Computed properties of CsPbAs (R3m)

The starting structure is a calculated one from the Alexandria database (agm005613482).

HSE06: hybrid DFT (our DFT code), gave the structure
r2SCAN: meta-GGA DFT (our DFT code), relaxed for itself
PET-OMAD-S+D3(BJ): machine-learned potential, relaxed for itself
r2SCAN+rVV10: meta-GGA DFT (our DFT code), relaxed for itself

Computing times, on virtual CPUs of a shared AMD EPYC server
Method | k-points | One run
HSE06 (our DFT code) | 8×8×4 | 1.7 min on 2 CPUs
r2SCAN (our DFT code) | 8×8×4 | 61 s on 1 CPU
r2SCAN+rVV10 (our DFT code) | 8×8×4 | 34 s on 1 CPU
HISS (our DFT code) | 5×5×3 | 50 s on 1 CPU
PET-OMAD-S+D3(BJ) | n/a | under 1 s on 1 CPU
One run is the wall time to compute the 3-atom cell from scratch, at fixed geometry with those k-points, plus any analysis of its bands, orbitals and charges, which differs between methods.

Spin-orbit coupling is left out of the properties listed below, though the crystal holds Pb.

The crystal is trigonal (R3m). Its primitive cell in POSCAR format:
CsPbAs
1.0
2.1901 3.7935 0
-2.1901 3.7935 0
0 -2.5291 6.8885
As Cs Pb
1 1 1
Direct
0.7833 0.7833 0.3499
0.9998 0.9998 0.9994
0.5133 0.5133 0.5399

Property | HSE06 | r2SCAN | PET-OMAD-S+D3(BJ) | r2SCAN+rVV10
Band gap (eV) | 0.73 | 0.65 | n/a | 0.65
Formation energy (eV/atom) | −0.389 | −0.487 | −0.344 | −0.486
Volume per atom (Å³) | 38.15 | 38.11 | 34.16 | 36.96
Bulk modulus (GPa) | n/a | n/a | 26 | n/a
Harmonic-mean electron mass (m_e) | n/a | 0.634 | n/a | 0.503
Harmonic-mean hole mass (m_e) | n/a | 0.40 | n/a | 0.38
Shear modulus (GPa) | n/a | n/a | 14 | n/a

In HSE06 the gap is indirect. In VASP, PBEsol gives a harmonic-mean electron mass of 0.405 m_e (while in our DFT code it gives 0.445 m_e). SG4 in the program VASP disagrees on the harmonic-mean electron mass, giving 0.304 m_e.

At 0 K, PBEsol in our DFT code finds no imaginary vibration at the zone centre, though PET-OMAD-S+D3(BJ) finds a vibration that is very soft or unstable.